Relaxed structures: In4NPAs2

A uniaxial stress strained In4NPAs2 along [1-100]. Positive strain is tensile. Indices refer to the conventional cell of the ordered crystal (R3m). The atoms and the rest of the lattice relaxed, so that the only stress is the imposed one.

In4NPAs2 (R3m), relaxed in r2SCAN+SOC (our DFT code):
{"group": "R3m", "cell": {"a": 4.088, "c": 40.371}, "sites": [["As", "3a", 0, 0, 0.0606], ["As", "3a", 0, 0, 0.8175], ["In", "3a", 0, 0, 0.2432], ["In", "3a", 0, 0, 0.5102], ["In", "3a", 0, 0, 0.7528], ["In", "3a", 0, 0, 0.9954], ["N", "3a", 0, 0, 0.5637], ["P", "3a", 0, 0, 0.3067]]}

In4NPAs2 (R3m), relaxed in HISS (our DFT code):
{"group": "R3m", "cell": {"a": 4.057, "c": 40.012}, "sites": [["As", "3a", 0, 0, 0.1824], ["As", "3a", 0, 0, 0.9393], ["In", "3a", 0, 0, 0.0045], ["In", "3a", 0, 0, 0.2473], ["In", "3a", 0, 0, 0.4901], ["In", "3a", 0, 0, 0.7566], ["N", "3a", 0, 0, 0.4365], ["P", "3a", 0, 0, 0.6933]]}

In4NPAs2 (R3m), relaxed in HSE06 (our DFT code):
{"group": "R3m", "cell": {"a": 4.087, "c": 40.303}, "sites": [["As", "3a", 0, 0, 0.0606], ["As", "3a", 0, 0, 0.8176], ["In", "3a", 0, 0, 0.2433], ["In", "3a", 0, 0, 0.51], ["In", "3a", 0, 0, 0.7527], ["In", "3a", 0, 0, 0.9955], ["N", "3a", 0, 0, 0.5636], ["P", "3a", 0, 0, 0.3067]]}

In4NPAs2 (R3m), relaxed in LDA (CP2K):
{"group": "R3m", "cell": {"a": 4.041, "c": 40.091}, "sites": [["As", "3a", 0, 0, 0.0604], ["As", "3a", 0, 0, 0.8174], ["In", "3a", 0, 0, 0.2432], ["In", "3a", 0, 0, 0.5104], ["In", "3a", 0, 0, 0.7529], ["In", "3a", 0, 0, 0.9953], ["N", "3a", 0, 0, 0.564], ["P", "3a", 0, 0, 0.3066]]}

In4NPAs2 (R3m), -2% uniaxial strain along [1-100], relaxed in r2SCAN (our DFT code):
{"group": "Cm", "cell": {"a": 6.942, "b": 4.127, "c": 13.73, "beta": 100.38}, "sites": [["As", "2a", 0.1799, 0, 0.5479], ["As", "2a", 0.4388, 0.5, 0.8187], ["In", "2a", 0.0072, 0, 0.0135], ["In", "2a", 0.2493, 0, 0.7412], ["In", "2a", 0.2545, 0.5, 0.2702], ["In", "2a", 0.4901, 0, 0.469], ["N", "2a", 0.4366, 0, 0.309], ["P", "2a", 0.1935, 0.5, 0.0805]]}

In4NPAs2 (R3m), -2% uniaxial strain along [1-100], relaxed in PBEsol (our DFT code):
{"group": "Cm", "cell": {"a": 6.904, "b": 4.105, "c": 13.712, "beta": 100.34}, "sites": [["As", "2a", 0.1797, 0, 0.5482], ["As", "2a", 0.439, 0.5, 0.8194], ["In", "2a", 0.0074, 0, 0.0139], ["In", "2a", 0.2492, 0, 0.7409], ["In", "2a", 0.2552, 0.5, 0.2704], ["In", "2a", 0.4896, 0, 0.468], ["N", "2a", 0.4362, 0, 0.3084], ["P", "2a", 0.1937, 0.5, 0.0809]]}

In4NPAs2 (R3m), -2% uniaxial strain along [1-100], relaxed in HISS (our DFT code):
{"group": "Cm", "cell": {"a": 6.887, "b": 4.093, "c": 13.602, "beta": 100.35}, "sites": [["As", "2a", 0.0612, 0, 0.1816], ["As", "2a", 0.32, 0.5, 0.4524], ["In", "2a", 0.0096, 0.5, 0.5302], ["In", "2a", 0.2467, 0, 0.7305], ["In", "2a", 0.2507, 0.5, 0.2586], ["In", "2a", 0.4928, 0.5, 0.9869], ["N", "2a", 0.0628, 0.5, 0.6902], ["P", "2a", 0.3063, 0, 0.9195]]}

In4NPAs2 (R3m), -2% uniaxial strain along [1-100], relaxed in HSE06 (our DFT code):
{"group": "Cm", "cell": {"a": 6.938, "b": 4.124, "c": 13.702, "beta": 100.36}, "sites": [["As", "2a", 0.1799, 0, 0.5476], ["As", "2a", 0.4389, 0.5, 0.8186], ["In", "2a", 0.0072, 0, 0.0133], ["In", "2a", 0.2494, 0, 0.7413], ["In", "2a", 0.2537, 0.5, 0.2699], ["In", "2a", 0.4903, 0, 0.4694], ["N", "2a", 0.437, 0, 0.3094], ["P", "2a", 0.1936, 0.5, 0.0805]]}

In4NPAs2 (R3m), -2% uniaxial strain along [1-100], relaxed in LDA (CP2K):
{"group": "Cm", "cell": {"a": 6.86, "b": 4.078, "c": 13.632, "beta": 100.33}, "sites": [["As", "2a", 0.1798, 0, 0.5483], ["As", "2a", 0.4389, 0.5, 0.8194], ["In", "2a", 0.0074, 0, 0.0138], ["In", "2a", 0.2491, 0, 0.741], ["In", "2a", 0.2554, 0.5, 0.2703], ["In", "2a", 0.4896, 0, 0.4682], ["N", "2a", 0.436, 0, 0.3082], ["P", "2a", 0.1937, 0.5, 0.0808]]}

In4NPAs2 (R3m), -1% uniaxial strain along [1-100], relaxed in r2SCAN (our DFT code):
{"group": "Cm", "cell": {"a": 7.013, "b": 4.108, "c": 13.698, "beta": 100.15}, "sites": [["As", "2a", 0.0608, 0, 0.1815], ["As", "2a", 0.3188, 0.5, 0.4523], ["In", "2a", 0.01, 0.5, 0.5308], ["In", "2a", 0.2445, 0, 0.7297], ["In", "2a", 0.2517, 0.5, 0.2586], ["In", "2a", 0.4941, 0.5, 0.9864], ["N", "2a", 0.0634, 0.5, 0.691], ["P", "2a", 0.3066, 0, 0.9197]]}

In4NPAs2 (R3m), -1% uniaxial strain along [1-100], relaxed in PBEsol (our DFT code):
{"group": "Cm", "cell": {"a": 6.975, "b": 4.087, "c": 13.68, "beta": 100.11}, "sites": [["As", "2a", 0.1812, 0, 0.5481], ["As", "2a", 0.4394, 0.5, 0.8192], ["In", "2a", 0.0061, 0, 0.014], ["In", "2a", 0.2482, 0, 0.7411], ["In", "2a", 0.2559, 0.5, 0.2705], ["In", "2a", 0.4895, 0, 0.4682], ["N", "2a", 0.4362, 0, 0.3083], ["P", "2a", 0.1936, 0.5, 0.0806]]}

In4NPAs2 (R3m), -1% uniaxial strain along [1-100], relaxed in HSE06 (our DFT code):
{"group": "Cm", "cell": {"a": 7.008, "b": 4.106, "c": 13.67, "beta": 100.15}, "sites": [["As", "2a", 0.0608, 0, 0.1817], ["As", "2a", 0.3189, 0.5, 0.4526], ["In", "2a", 0.0098, 0.5, 0.5303], ["In", "2a", 0.2451, 0, 0.73], ["In", "2a", 0.2515, 0.5, 0.2585], ["In", "2a", 0.4941, 0.5, 0.9865], ["N", "2a", 0.0632, 0.5, 0.6907], ["P", "2a", 0.3065, 0, 0.9197]]}

In4NPAs2 (R3m), -1% uniaxial strain along [1-100], relaxed in LDA (CP2K):
{"group": "Cm", "cell": {"a": 6.93, "b": 4.059, "c": 13.599, "beta": 100.1}, "sites": [["As", "2a", 0.0607, 0, 0.1809], ["As", "2a", 0.3188, 0.5, 0.4519], ["In", "2a", 0.0104, 0.5, 0.5316], ["In", "2a", 0.244, 0, 0.7296], ["In", "2a", 0.2519, 0.5, 0.2588], ["In", "2a", 0.494, 0.5, 0.986], ["N", "2a", 0.0639, 0.5, 0.6918], ["P", "2a", 0.3064, 0, 0.9194]]}

In4NPAs2 (R3m), +1% uniaxial strain along [1-100], relaxed in r2SCAN (our DFT code):
{"group": "Cm", "cell": {"a": 7.155, "b": 4.071, "c": 13.635, "beta": 99.78}, "sites": [["As", "2a", 0.1838, 0, 0.5473], ["As", "2a", 0.4396, 0.5, 0.818], ["In", "2a", 0.0034, 0, 0.014], ["In", "2a", 0.246, 0, 0.7419], ["In", "2a", 0.2587, 0.5, 0.2705], ["In", "2a", 0.4896, 0, 0.4697], ["N", "2a", 0.4357, 0, 0.3089], ["P", "2a", 0.1933, 0.5, 0.0798]]}

In4NPAs2 (R3m), +1% uniaxial strain along [1-100], relaxed in PBEsol (our DFT code):
{"group": "Cm", "cell": {"a": 7.116, "b": 4.049, "c": 13.614, "beta": 99.73}, "sites": [["As", "2a", 0.184, 0, 0.5477], ["As", "2a", 0.4398, 0.5, 0.8187], ["In", "2a", 0.0035, 0, 0.0143], ["In", "2a", 0.2459, 0, 0.7416], ["In", "2a", 0.2582, 0.5, 0.2707], ["In", "2a", 0.4895, 0, 0.4687], ["N", "2a", 0.4357, 0, 0.3082], ["P", "2a", 0.1933, 0.5, 0.0801]]}

In4NPAs2 (R3m), +1% uniaxial strain along [1-100], relaxed in HISS (our DFT code):
{"group": "Cm", "cell": {"a": 7.097, "b": 4.038, "c": 13.514, "beta": 99.81}, "sites": [["As", "2a", 0.1835, 0, 0.547], ["As", "2a", 0.4394, 0.5, 0.8178], ["In", "2a", 0.0032, 0, 0.0136], ["In", "2a", 0.2459, 0, 0.742], ["In", "2a", 0.2594, 0.5, 0.2697], ["In", "2a", 0.4898, 0, 0.4704], ["N", "2a", 0.4356, 0, 0.3096], ["P", "2a", 0.1932, 0.5, 0.0798]]}

In4NPAs2 (R3m), +1% uniaxial strain along [1-100], relaxed in HSE06 (our DFT code):
{"group": "Cm", "cell": {"a": 7.15, "b": 4.068, "c": 13.612, "beta": 99.81}, "sites": [["As", "2a", 0.1837, 0, 0.547], ["As", "2a", 0.4394, 0.5, 0.8179], ["In", "2a", 0.0033, 0, 0.0138], ["In", "2a", 0.2459, 0, 0.742], ["In", "2a", 0.2593, 0.5, 0.2702], ["In", "2a", 0.4897, 0, 0.4701], ["N", "2a", 0.4356, 0, 0.3093], ["P", "2a", 0.1932, 0.5, 0.0798]]}

In4NPAs2 (R3m), +1% uniaxial strain along [1-100], relaxed in LDA (CP2K):
{"group": "Cm", "cell": {"a": 7.07, "b": 4.024, "c": 13.533, "beta": 99.73}, "sites": [["As", "2a", 0.184, 0, 0.5477], ["As", "2a", 0.4399, 0.5, 0.8187], ["In", "2a", 0.0035, 0, 0.0143], ["In", "2a", 0.2461, 0, 0.7417], ["In", "2a", 0.2579, 0.5, 0.2706], ["In", "2a", 0.4896, 0, 0.469], ["N", "2a", 0.4357, 0, 0.308], ["P", "2a", 0.1933, 0.5, 0.08]]}

In4NPAs2 (R3m), +2% uniaxial strain along [1-100], relaxed in r2SCAN (our DFT code):
{"group": "Cm", "cell": {"a": 7.225, "b": 4.053, "c": 13.606, "beta": 99.65}, "sites": [["As", "2a", 0.1849, 0, 0.5471], ["As", "2a", 0.4395, 0.5, 0.8178], ["In", "2a", 0.0022, 0, 0.0141], ["In", "2a", 0.2446, 0, 0.7421], ["In", "2a", 0.2613, 0.5, 0.2705], ["In", "2a", 0.4894, 0, 0.47], ["N", "2a", 0.4348, 0, 0.3089], ["P", "2a", 0.1932, 0.5, 0.0795]]}

In4NPAs2 (R3m), +2% uniaxial strain along [1-100], relaxed in PBEsol (our DFT code):
{"group": "Cm", "cell": {"a": 7.186, "b": 4.032, "c": 13.581, "beta": 99.59}, "sites": [["As", "2a", 0.1854, 0, 0.5474], ["As", "2a", 0.4398, 0.5, 0.8184], ["In", "2a", 0.0023, 0, 0.0145], ["In", "2a", 0.2447, 0, 0.7419], ["In", "2a", 0.2601, 0.5, 0.2708], ["In", "2a", 0.4895, 0, 0.469], ["N", "2a", 0.4351, 0, 0.3082], ["P", "2a", 0.1932, 0.5, 0.0798]]}

In4NPAs2 (R3m), +2% uniaxial strain along [1-100], relaxed in r2SCAN+SOC (our DFT code):
{"group": "Cm", "cell": {"a": 7.223, "b": 4.053, "c": 13.603, "beta": 99.66}, "sites": [["As", "2a", 0.1848, 0, 0.5471], ["As", "2a", 0.4395, 0.5, 0.8178], ["In", "2a", 0.0023, 0, 0.0141], ["In", "2a", 0.2447, 0, 0.7421], ["In", "2a", 0.2613, 0.5, 0.2705], ["In", "2a", 0.4894, 0, 0.47], ["N", "2a", 0.4347, 0, 0.3089], ["P", "2a", 0.1933, 0.5, 0.0795]]}

In4NPAs2 (R3m), +2% uniaxial strain along [1-100], relaxed in HISS (our DFT code):
{"group": "Cm", "cell": {"a": 7.168, "b": 4.021, "c": 13.489, "beta": 99.72}, "sites": [["As", "2a", 0.1844, 0, 0.5468], ["As", "2a", 0.4392, 0.5, 0.8175], ["In", "2a", 0.0019, 0, 0.0138], ["In", "2a", 0.2444, 0, 0.7422], ["In", "2a", 0.2637, 0.5, 0.2697], ["In", "2a", 0.4894, 0, 0.4707], ["N", "2a", 0.4339, 0, 0.3097], ["P", "2a", 0.1931, 0.5, 0.0795]]}

In4NPAs2 (R3m), +2% uniaxial strain along [1-100], relaxed in HSE06 (our DFT code):
{"group": "Cm", "cell": {"a": 7.221, "b": 4.051, "c": 13.587, "beta": 99.72}, "sites": [["As", "2a", 0.1846, 0, 0.5469], ["As", "2a", 0.4392, 0.5, 0.8177], ["In", "2a", 0.0021, 0, 0.0139], ["In", "2a", 0.2443, 0, 0.7422], ["In", "2a", 0.2631, 0.5, 0.2701], ["In", "2a", 0.4894, 0, 0.4704], ["N", "2a", 0.4341, 0, 0.3093], ["P", "2a", 0.1932, 0.5, 0.0796]]}

In4NPAs2 (R3m), +2% uniaxial strain along [1-100], relaxed in LDA (CP2K):
{"group": "Cm", "cell": {"a": 7.14, "b": 4.007, "c": 13.499, "beta": 99.59}, "sites": [["As", "2a", 0.1854, 0, 0.5475], ["As", "2a", 0.4399, 0.5, 0.8184], ["In", "2a", 0.0022, 0, 0.0145], ["In", "2a", 0.2449, 0, 0.7419], ["In", "2a", 0.2595, 0.5, 0.2706], ["In", "2a", 0.4897, 0, 0.4693], ["N", "2a", 0.4352, 0, 0.308], ["P", "2a", 0.1932, 0.5, 0.0798]]}

In4NPAs2 (R3m), +2% uniaxial strain along [1-100], other dimensions held, relaxed in r2SCAN (our DFT code):
{"group": "Cm", "cell": {"a": 7.225, "b": 4.09, "c": 13.674, "beta": 100.14}, "sites": [["As", "2a", 0.1848, 0, 0.547], ["As", "2a", 0.4395, 0.5, 0.8176], ["In", "2a", 0.0027, 0, 0.0141], ["In", "2a", 0.245, 0, 0.7421], ["In", "2a", 0.2602, 0.5, 0.2704], ["In", "2a", 0.4898, 0, 0.4701], ["N", "2a", 0.4346, 0, 0.3093], ["P", "2a", 0.1934, 0.5, 0.0793]]}

In4NPAs2 (R3m), +2% uniaxial strain along [1-100], other dimensions held, relaxed in PBEsol (our DFT code):
{"group": "Cm", "cell": {"a": 7.186, "b": 4.068, "c": 13.655, "beta": 100.1}, "sites": [["As", "2a", 0.1854, 0, 0.5474], ["As", "2a", 0.4399, 0.5, 0.8182], ["In", "2a", 0.0026, 0, 0.0144], ["In", "2a", 0.245, 0, 0.7419], ["In", "2a", 0.2592, 0.5, 0.2707], ["In", "2a", 0.4899, 0, 0.4692], ["N", "2a", 0.4349, 0, 0.3086], ["P", "2a", 0.1933, 0.5, 0.0796]]}

In4NPAs2 (R3m), +2% uniaxial strain along [1-100], other dimensions held, relaxed in HISS (our DFT code):
{"group": "Cm", "cell": {"a": 7.168, "b": 4.057, "c": 13.551, "beta": 100.16}, "sites": [["As", "2a", 0.0608, 0, 0.1827], ["As", "2a", 0.3158, 0.5, 0.4533], ["In", "2a", 0.0104, 0.5, 0.5292], ["In", "2a", 0.2377, 0, 0.7303], ["In", "2a", 0.2552, 0.5, 0.2577], ["In", "2a", 0.4975, 0.5, 0.9862], ["N", "2a", 0.066, 0.5, 0.69], ["P", "2a", 0.3067, 0, 0.9206]]}

In4NPAs2 (R3m), +2% uniaxial strain along [1-100], other dimensions held, relaxed in HSE06 (our DFT code):
{"group": "Cm", "cell": {"a": 7.221, "b": 4.087, "c": 13.648, "beta": 100.16}, "sites": [["As", "2a", 0.1844, 0, 0.5467], ["As", "2a", 0.4392, 0.5, 0.8174], ["In", "2a", 0.0026, 0, 0.0139], ["In", "2a", 0.2448, 0, 0.7422], ["In", "2a", 0.2617, 0.5, 0.2701], ["In", "2a", 0.4897, 0, 0.4705], ["N", "2a", 0.4342, 0, 0.3097], ["P", "2a", 0.1934, 0.5, 0.0794]]}

In4NPAs2 (R3m), +2% uniaxial strain along [1-100], other dimensions held, relaxed in LDA (CP2K):
{"group": "Cm", "cell": {"a": 7.14, "b": 4.042, "c": 13.575, "beta": 100.1}, "sites": [["As", "2a", 0.1854, 0, 0.5474], ["As", "2a", 0.44, 0.5, 0.8182], ["In", "2a", 0.0026, 0, 0.0144], ["In", "2a", 0.2452, 0, 0.742], ["In", "2a", 0.2587, 0.5, 0.2705], ["In", "2a", 0.4899, 0, 0.4694], ["N", "2a", 0.435, 0, 0.3085], ["P", "2a", 0.1933, 0.5, 0.0796]]}
